Relaxed structures: HgSb2

The outermost plane of Sb on both faces of a (110) film of HgSb2 was replaced by P, As or Bi. The film has 15 atoms in its cell. They relaxed, at the in-plane lattice that an earlier step gave it.

A (110) film of HgSb2, about 10 Å thick, relaxed in PBEsol:
15
Lattice="6.202 -0.0018 0 -0.7799 6.1527 0 0 0 21.2015" pbc="T T F"
Sb 0.464 1.868 6.492
Sb 4.958 4.283 6.492
Hg 3.101 -0.001 6.945
Sb 4.03 2.326 8.408
Sb 1.392 3.825 8.408
Hg 0 0 8.707
Sb 2.012 0.959 10.601
Hg -0.39 3.076 10.601
Sb 3.41 5.192 10.601
Hg 2.711 3.075 12.494
Sb 5.293 1.213 12.793
Sb 0.13 4.938 12.793
Hg 3.101 -0.001 14.257
Sb 0.916 2.381 14.709
Sb 4.506 3.77 14.709

A (110) film of HgSb2, about 10 Å thick, relaxed in r2SCAN:
15
Lattice="6.202 -0.0018 0 -0.7799 6.1527 0 0 0 21.2015" pbc="T T F"
Sb 0.548 1.991 6.347
Sb 4.874 4.16 6.347
Hg 3.101 -0.001 6.945
Sb 4.011 2.319 8.375
Sb 1.411 3.832 8.375
Hg 0 0 8.563
Sb 2.032 0.941 10.601
Hg -0.39 3.076 10.601
Sb 3.39 5.21 10.601
Hg 2.711 3.075 12.638
Sb 5.288 1.193 12.827
Sb 0.134 4.958 12.827
Hg 3.101 -0.001 14.256
Sb 0.804 2.282 14.854
Sb 4.618 3.869 14.854

A (110) film of HgSb2, about 10 Å thick, with P for the outermost Sb, relaxed in PBEsol:
15
Lattice="6.202 -0.0018 0 -0.7799 6.1527 0 0 0 21.2178" pbc="T T F"
P 0.332 2.264 6.731
P 5.09 3.887 6.731
Hg 3.101 -0.001 7.078
Sb 4.043 2.32 8.434
Sb 1.379 3.831 8.434
Hg 0 0 8.57
Sb 2.031 0.942 10.609
Hg -0.39 3.076 10.609
Sb 3.391 5.209 10.609
Hg 2.711 3.075 12.648
Sb 5.286 1.225 12.784
Sb 0.136 4.926 12.784
Hg 3.101 -0.001 14.14
P 0.507 2.462 14.487
P 4.915 3.689 14.487

A (110) film of HgSb2, about 10 Å thick, with P for the outermost Sb, relaxed in r2SCAN:
15
Lattice="6.202 -0.0018 0 -0.7799 6.1527 0 0 0 21.2178" pbc="T T F"
P 0.345 2.284 6.615
P 5.077 3.867 6.615
Hg 3.101 -0.001 6.929
Sb 4.063 2.303 8.315
Sb 1.359 3.848 8.315
Hg 0 0 8.621
Sb 2.052 0.924 10.609
Hg -0.39 3.076 10.609
Sb 3.37 5.227 10.609
Hg 2.711 3.075 12.597
Sb 5.266 1.242 12.903
Sb 0.156 4.909 12.903
Hg 3.101 -0.001 14.288
P 0.489 2.446 14.602
P 4.933 3.704 14.602

A (110) film of HgSb2, about 10 Å thick, with As for the outermost Sb, relaxed in PBEsol:
15
Lattice="6.202 -0.0018 0 -0.7799 6.1527 0 0 0 21.2178" pbc="T T F"
As 0.398 2.133 6.642
As 5.024 4.018 6.642
Hg 3.101 -0.001 7.077
Sb 4.044 2.33 8.432
Sb 1.378 3.821 8.432
Hg 0 0 8.59
Sb 2.024 0.948 10.609
Hg -0.39 3.076 10.609
Sb 3.398 5.203 10.609
Hg 2.711 3.075 12.628
Sb 5.295 1.227 12.785
Sb 0.127 4.924 12.785
Hg 3.101 -0.001 14.141
As 0.645 2.413 14.576
As 4.778 3.738 14.576

A (110) film of HgSb2, about 10 Å thick, with As for the outermost Sb, relaxed in r2SCAN:
15
Lattice="6.202 -0.0018 0 -0.7799 6.1527 0 0 0 21.2178" pbc="T T F"
As 0.424 2.173 6.534
As 4.998 3.978 6.534
Hg 3.101 -0.001 6.975
Sb 4.045 2.322 8.339
Sb 1.377 3.829 8.339
Hg 0 0 8.578
Sb 2.045 0.93 10.609
Hg -0.39 3.076 10.609
Sb 3.377 5.221 10.609
Hg 2.711 3.075 12.639
Sb 5.287 1.227 12.879
Sb 0.136 4.924 12.879
Hg 3.101 -0.001 14.243
As 0.609 2.382 14.684
As 4.814 3.768 14.684

A (110) film of HgSb2, about 10 Å thick, with Bi for the outermost Sb, relaxed in PBEsol:
15
Lattice="6.202 -0.0018 0 -0.7799 6.1527 0 0 0 21.2178" pbc="T T F"
Bi 0.476 1.707 6.431
Bi 4.946 4.444 6.431
Hg 3.101 -0.001 6.855
Sb 4.025 2.331 8.416
Sb 1.397 3.82 8.416
Hg 0 0 8.812
Sb 2.016 0.955 10.609
Hg -0.39 3.076 10.609
Sb 3.406 5.196 10.609
Hg 2.711 3.075 12.406
Sb 5.298 1.209 12.802
Sb 0.124 4.942 12.802
Hg 3.101 -0.001 14.363
Bi 1.078 2.389 14.787
Bi 4.344 3.762 14.787

A (110) film of HgSb2, about 10 Å thick, with Bi for the outermost Sb, relaxed in r2SCAN:
15
Lattice="6.202 -0.0018 0 -0.7799 6.1527 0 0 0 21.2178" pbc="T T F"
Bi 0.565 1.858 6.281
Bi 4.858 4.293 6.281
Hg 3.101 -0.001 6.909
Sb 4.004 2.336 8.379
Sb 1.418 3.815 8.379
Hg 0 0 8.647
Sb 2.027 0.946 10.609
Hg -0.39 3.076 10.609
Sb 3.395 5.205 10.609
Hg 2.711 3.075 12.571
Sb 5.306 1.188 12.839
Sb 0.116 4.963 12.839
Hg 3.101 -0.001 14.308
Bi 0.939 2.282 14.937
Bi 4.483 3.869 14.937
